Computed properties of NbVSSe3 (P3m1)

This crystal was built from TaSnSSe3 (P3m1; itself made from SnSe2 by substitution) by replacing Sn by V, then replacing Ta by Nb.

How was it computed?
rev-vdW-DF2: plane-wave DFT (VASP), gave the structure
r2SCAN+rVV10: meta-GGA DFT (VASP), relaxed for itself
TM: meta-GGA DFT (VASP), at the rev-vdW-DF2 geometry
LDA: plane-wave DFT (GPAW), at the rev-vdW-DF2 geometry

Computing times, on virtual CPUs of a shared Intel Xeon server
Method | k-points | One run
rev-vdW-DF2 (VASP) | 13×13×3 | not given
LDA (GPAW) | 13×13×3 | 5.1 min on 2 CPUs
r2SCAN+rVV10 (VASP) | 13×13×3 | not given
TM (VASP) | 13×13×3 | not given
PBEsol+DMFT (w2dynamics) | 14×14×4 | not given
One run is the wall time to compute the 6-atom cell from scratch, at fixed geometry with those k-points, plus any analysis of its bands, orbitals and charges, which differs between methods. DMFT's k-points and times are for primitive cells, which can have fewer atoms, and one run covers its bands and all the iterations of its loop.

The formation energy's elemental references include the S8 molecule. TM is Tao and Mo's meta-GGA, which comes from an expansion of the density matrix. The density of states is a broadened average over interpolated bands, and can be 20% or more from the value at the Fermi level itself. The spins were started parallel, and another order may lie lower.

Where are the atoms?
The crystal is trigonal (P3m1). Its primitive cell in POSCAR format:
NbVSSe3
1.0
3.3679 0 0
-1.6839 2.9166 0
0 0 12.1789
S Se V Nb
1 3 1 1
Direct
0 0 0.3646
0.6667 0.3333 0.1321
0 0 0.8764
0.6667 0.3333 0.6324
0.3333 0.6667 0.0043
0.3333 0.6667 0.4901

What does the calculation predict?
Property | Method and value
Formation energy (eV/atom) | rev-vdW-DF2 gives −0.862
Spin moment per atom (μB) | rev-vdW-DF2 gives 0.07, r2SCAN+rVV10 gives 0.21, TM gives 0.14, LDA gives 0.00
Volume per atom (Å³) | rev-vdW-DF2 gives 19.94
Density of states at E_F (states/eV per atom) | rev-vdW-DF2 gives 0.64, r2SCAN+rVV10 gives 0.57, TM gives 0.56, LDA gives 0.71

It has no band gap in rev-vdW-DF2, and the states at the Fermi level are mainly V d and Nb d. The hybrid HSE06 in the program VASP has no result, as it failed a test of convergence. Dynamical mean-field theory (PBEsol+DMFT in w2dynamics; U = 3 eV and J = 0.48 eV on Nb d; U = 4.9 eV and J = 0.64 eV on V d; a static U of 3 eV on S p and 3 eV on Se p) describes the paramagnet at 600 K. Such results depend on U and J, and some true Mott insulators stay metals. The paramagnet is a Fermi liquid. It has a mass enhancement of 1.4 and no large unscreened d moment.